Monoclinic Ba2SnF8 from first principles

Ba2SnF8 was modelled from Sr2SnF8 (C2/m) by replacing Sr by Ca, then replacing Ca by Ba.

Structure relaxed by r2SCAN in our DFT code. Also run on that structure: the hybrid HSE06 (our DFT code) and PBEsol+SOC (GPAW). Relaxed separately: PBEsol (our DFT code).

Computing times, on virtual CPUs of a shared AMD EPYC server
Method | k-points | One run
r2SCAN (our DFT code) | 4×4×6 | 61 s on 1 CPU
PBEsol (our DFT code) | 4×4×6 | 38 s on 1 CPU
PBEsol+SOC (GPAW) | 4×4×6 | not given
MS1 (VASP) | 4×4×6 | not given
r2SCAN+D3(BJ)-ATM (our DFT code) | 4×4×6 | 37 s on 1 CPU
HSE06 (our DFT code) | 2×2×3 | 38 s on 1 CPU
RS-DDH (VASP) | 2×2×3 | not given
HSE06+BSE (VASP) | 4×4×5 | not given
One run is the wall time to compute the 11-atom cell from scratch, at fixed geometry with those k-points, plus any analysis of its bands, orbitals and charges, which differs between methods. One run of RS-DDH (VASP) leaves out the run for its permittivity. The time of a method with +BSE in its name includes its semilocal bands and screening, but not the run whose gap it borrows.

The crystal is monoclinic (C2/m). Its primitive cell in fractional coordinates:
a, b, c = 6.709, 6.709, 4.951 Å; α, β, γ = 105.21°, 105.21°, 73.71°
F 0.112 0.112 0.7608
F 0.888 0.888 0.2392
F 0.4111 0.4111 0.1927
F 0.5889 0.5889 0.8073
F 0.949 0.2905 0.2442
F 0.051 0.7095 0.7558
F 0.7095 0.051 0.7558
F 0.2905 0.949 0.2442
Ba 0.3363 0.3363 0.6408
Ba 0.6637 0.6637 0.3592
Sn 0 0 0

Ba has 8 F at 2.56 to 2.86 Å; Sn has 6 F at 1.94 to 2.00 Å.

At 0 K, r2SCAN finds no imaginary vibration at the zone centre, though the machine-learned potential PET-MAD-S 1.6 finds it unstable, with imaginary vibration in a supercell of 22 atoms (down to 31i cm⁻¹).

Property | Method and value
Band gap (eV) | r2SCAN gives 5.40, HSE06 gives 6.73, PBEsol gives 4.52, PBEsol+SOC gives 4.55
Formation energy (eV/atom) | r2SCAN gives −3.557, PBEsol gives −3.300
Volume per atom (Å³) | r2SCAN gives 18.37, PBEsol gives 18.12
Mean static permittivity | r2SCAN gives 6.5, PBEsol gives 7.0
Bulk modulus (GPa) | PBEsol gives 48
Harmonic-mean electron mass (m_e) | r2SCAN gives 0.749, PBEsol gives 0.788

In r2SCAN the gap is nearly direct; the valence edge is mainly F p. The hybrid RS-DDH in the program VASP disagrees on the band gap, giving 9.51 eV. Excitons were added by the Bethe-Salpeter equation (HSE06+BSE, in VASP), on PBEsol bands moved rigidly to the gap of HSE06. In tests, such excitons' binding energies lay up to 35% above those of published calculations. The ions are held still. In a polar crystal their screening weakens the real binding, at times severalfold if it is well under 1 eV. The equation's k-mesh and limited bands can put its refractive index 5% off, or 10% near the absorption edge. HSE06's gap is often 1 to 3 eV too narrow in a wide-gap crystal, and about 1 eV in a thin film, which puts the excitons too low by as much, and an index up to 15% too high. In HSE06+BSE, the lowest direct exciton's binding energy is 1.68 eV, the lowest bright exciton's energy is 5.34 eV and the mean refractive index at 589 nm is 1.53. The binding energy counts from the smallest direct gap, and that exciton is dark or weak.